Computed properties of Ni3Cu4 (I4/mmm)

The starting structure is that of Cu (Fm-3m), with 3/7 of the Cu replaced by Ni in one ordered arrangement.

How was it computed?
VASP relaxed the cell in PBEsol, with PBE PAW potentials (Ni, Cu), a 500 eV cutoff, Gaussian smearing of 0.1 eV. That geometry also served for r2SCAN (VASP). A copy was also relaxed with the machine-learned potential MACE-MPA-0.

Computing times, on virtual CPUs of a shared Intel Xeon server
Method | k-points | One run
PBEsol (VASP) | 13×13×13 | 3.8 min on 8 CPUs
r2SCAN (VASP) | 13×13×13 | 11 min on 12 CPUs
MACE-MPA-0 | n/a | under 1 s on 1 CPU
One run is the wall time to compute the 7-atom cell from scratch, at fixed geometry with those k-points, plus any analysis of its bands, orbitals and charges, which differs between methods.

The density of states is a broadened average over interpolated bands, and can be 20% or more from the value at the Fermi level itself. The spins were started parallel, and another order may lie lower. The k-mesh alone can make changes of about 3% in the density of states, so its trend here is hardly resolved.

Where are the atoms?
data_Ni3Cu4
_symmetry_space_group_name_H-M 'I4/mmm'
_symmetry_Int_Tables_number 139
_cell_length_a 2.487
_cell_length_b 2.487
_cell_length_c 24.636
_cell_angle_alpha 90
_cell_angle_beta 90
_cell_angle_gamma 90
loop_
_atom_site_label
_atom_site_fract_x
_atom_site_fract_y
_atom_site_fract_z
Ni1 0 0 0.2838
Ni2 0 0 0
Cu1 0 0 0.1445
Cu2 0 0 0.4292

What does the calculation predict?
Property | PBEsol | MACE-MPA-0 | r2SCAN
Formation energy (eV/atom) | 0.014 | 0.010 | n/a
Spin moment per atom (μB) | 0.11 | n/a | 0.16
Volume per atom (Å³) | 10.88 | 11.52 | n/a
Bulk modulus (GPa) | n/a | 155 | n/a
Density of states at E_F (states/eV per atom) | 0.89 | n/a | 0.75

It has no band gap in PBEsol, and the states at the Fermi level are mainly Ni d.

What is known of its stability?
At 0 K, MACE-MPA-0 finds no imaginary vibration at the zone centre.